Relaxed structures: Pb8S7Se

In Pb8S7Se, every Pb atom was replaced by Cd or Sn. Each began in the structure of Pb8S7Se, and the atoms and the lattice relaxed within its symmetry.

Pb8S7Se (P2/m), relaxed in vdW-DF-cx (SIESTA):
{"group": "P2/m", "cell": {"a": 7.329, "b": 4.232, "c": 14.025, "beta": 100.01}, "sites": [["Pb", "2m", 0.1246, 0, 0.3768], ["Pb", "2m", 0.3713, 0, 0.1302], ["Pb", "2n", 0.1187, 0.5, 0.8728], ["Pb", "2n", 0.3736, 0.5, 0.6244], ["S", "1a", 0, 0, 0], ["S", "1f", 0, 0.5, 0.5], ["S", "1g", 0.5, 0, 0.5], ["S", "2m", 0.2495, 0, 0.7495], ["S", "2n", 0.2511, 0.5, 0.2543], ["Se", "1e", 0.5, 0.5, 0]]}

Cd8S7Se (P2/m), relaxed in r2SCAN (VASP):
{"group": "P2/m", "cell": {"a": 6.723, "b": 3.882, "c": 12.872, "beta": 100.04}, "sites": [["Cd", "2m", 0.1239, 0, 0.377], ["Cd", "2m", 0.3708, 0, 0.13], ["Cd", "2n", 0.1186, 0.5, 0.873], ["Cd", "2n", 0.373, 0.5, 0.6245], ["S", "1a", 0, 0, 0], ["S", "1f", 0, 0.5, 0.5], ["S", "1g", 0.5, 0, 0.5], ["S", "2m", 0.2476, 0, 0.7474], ["S", "2n", 0.2495, 0.5, 0.2525], ["Se", "1e", 0.5, 0.5, 0]]}

Cd8S7Se (P2/m), relaxed in PBEsol (VASP):
{"group": "P2/m", "cell": {"a": 6.657, "b": 3.841, "c": 12.753, "beta": 100.09}, "sites": [["Cd", "2m", 0.1238, 0, 0.3771], ["Cd", "2m", 0.3703, 0, 0.1305], ["Cd", "2n", 0.1181, 0.5, 0.8729], ["Cd", "2n", 0.3728, 0.5, 0.6244], ["S", "1a", 0, 0, 0], ["S", "1f", 0, 0.5, 0.5], ["S", "1g", 0.5, 0, 0.5], ["S", "2m", 0.2478, 0, 0.7476], ["S", "2n", 0.2496, 0.5, 0.2528], ["Se", "1e", 0.5, 0.5, 0]]}

Cd8S7Se (P2/m), relaxed in vdW-DF-cx (SIESTA):
{"group": "P2/m", "cell": {"a": 6.674, "b": 3.851, "c": 12.785, "beta": 100.06}, "sites": [["Cd", "2m", 0.1236, 0, 0.3772], ["Cd", "2m", 0.3699, 0, 0.1308], ["Cd", "2n", 0.1177, 0.5, 0.8728], ["Cd", "2n", 0.3729, 0.5, 0.6245], ["S", "1a", 0, 0, 0], ["S", "1f", 0, 0.5, 0.5], ["S", "1g", 0.5, 0, 0.5], ["S", "2m", 0.2483, 0, 0.748], ["S", "2n", 0.2495, 0.5, 0.2533], ["Se", "1e", 0.5, 0.5, 0]]}

Sn8S7Se (P2/m), unstable to distortion according to a learned potential, relaxed in r2SCAN (VASP):
{"group": "P2/m", "cell": {"a": 7.145, "b": 4.124, "c": 13.675, "beta": 99.97}, "sites": [["S", "1a", 0, 0, 0], ["S", "1f", 0, 0.5, 0.5], ["S", "1g", 0.5, 0, 0.5], ["S", "2m", 0.2499, 0, 0.7495], ["S", "2n", 0.2518, 0.5, 0.2547], ["Se", "1e", 0.5, 0.5, 0], ["Sn", "2m", 0.1253, 0, 0.377], ["Sn", "2m", 0.3723, 0, 0.1305], ["Sn", "2n", 0.119, 0.5, 0.873], ["Sn", "2n", 0.374, 0.5, 0.6245]]}

Sn8S7Se (P2/m), unstable to distortion according to a learned potential, relaxed in PBEsol (VASP):
{"group": "P2/m", "cell": {"a": 7.067, "b": 4.077, "c": 13.519, "beta": 99.97}, "sites": [["S", "1a", 0, 0, 0], ["S", "1f", 0, 0.5, 0.5], ["S", "1g", 0.5, 0, 0.5], ["S", "2m", 0.2495, 0, 0.7493], ["S", "2n", 0.2515, 0.5, 0.2549], ["Se", "1e", 0.5, 0.5, 0], ["Sn", "2m", 0.1249, 0, 0.377], ["Sn", "2m", 0.3713, 0, 0.1305], ["Sn", "2n", 0.1186, 0.5, 0.8726], ["Sn", "2n", 0.3737, 0.5, 0.6243]]}

Sn8S7Se (P2/m), unstable to distortion according to a learned potential, relaxed in vdW-DF-cx (SIESTA):
{"group": "P2/m", "cell": {"a": 7.151, "b": 4.129, "c": 13.684, "beta": 99.96}, "sites": [["S", "1a", 0, 0, 0], ["S", "1f", 0, 0.5, 0.5], ["S", "1g", 0.5, 0, 0.5], ["S", "2m", 0.2494, 0, 0.7493], ["S", "2n", 0.2515, 0.5, 0.2551], ["Se", "1e", 0.5, 0.5, 0], ["Sn", "2m", 0.1245, 0, 0.377], ["Sn", "2m", 0.3711, 0, 0.1307], ["Sn", "2n", 0.1182, 0.5, 0.8725], ["Sn", "2n", 0.3735, 0.5, 0.6241]]}

Sn8S7Se (P2/m), held on the lattice of Pb8S7Se, relaxed in r2SCAN (VASP):
{"group": "P2/m", "cell": {"a": 7.35, "b": 4.243, "c": 14.071, "beta": 100.01}, "sites": [["S", "1a", 0, 0, 0], ["S", "1f", 0, 0.5, 0.5], ["S", "1g", 0.5, 0, 0.5], ["S", "2m", 0.2597, 0, 0.7534], ["S", "2n", 0.2614, 0.5, 0.2583], ["Se", "1e", 0.5, 0.5, 0], ["Sn", "2m", 0.1407, 0, 0.383], ["Sn", "2m", 0.3843, 0, 0.1356], ["Sn", "2n", 0.1199, 0.5, 0.8792], ["Sn", "2n", 0.3723, 0.5, 0.6299]]}

Sn8S7Se (P2/m), held on the lattice of Pb8S7Se, relaxed in PBEsol (VASP):
{"group": "P2/m", "cell": {"a": 7.262, "b": 4.192, "c": 13.903, "beta": 100.01}, "sites": [["S", "1a", 0, 0, 0], ["S", "1f", 0, 0.5, 0.5], ["S", "1g", 0.5, 0, 0.5], ["S", "2m", 0.2498, 0, 0.7492], ["S", "2n", 0.2514, 0.5, 0.2543], ["Se", "1e", 0.5, 0.5, 0], ["Sn", "2m", 0.1252, 0, 0.377], ["Sn", "2m", 0.3723, 0, 0.1305], ["Sn", "2n", 0.1192, 0.5, 0.8731], ["Sn", "2n", 0.3741, 0.5, 0.6245]]}

Sn8S7Se (P2/m), held on the lattice of Pb8S7Se, relaxed in vdW-DF-cx (SIESTA):
{"group": "P2/m", "cell": {"a": 7.33, "b": 4.232, "c": 14.025, "beta": 100.01}, "sites": [["S", "1a", 0, 0, 0], ["S", "1f", 0, 0.5, 0.5], ["S", "1g", 0.5, 0, 0.5], ["S", "2m", 0.2494, 0, 0.7491], ["S", "2n", 0.2512, 0.5, 0.2544], ["Se", "1e", 0.5, 0.5, 0], ["Sn", "2m", 0.1252, 0, 0.3771], ["Sn", "2m", 0.3716, 0, 0.1305], ["Sn", "2n", 0.1189, 0.5, 0.8728], ["Sn", "2n", 0.3739, 0.5, 0.6245]]}
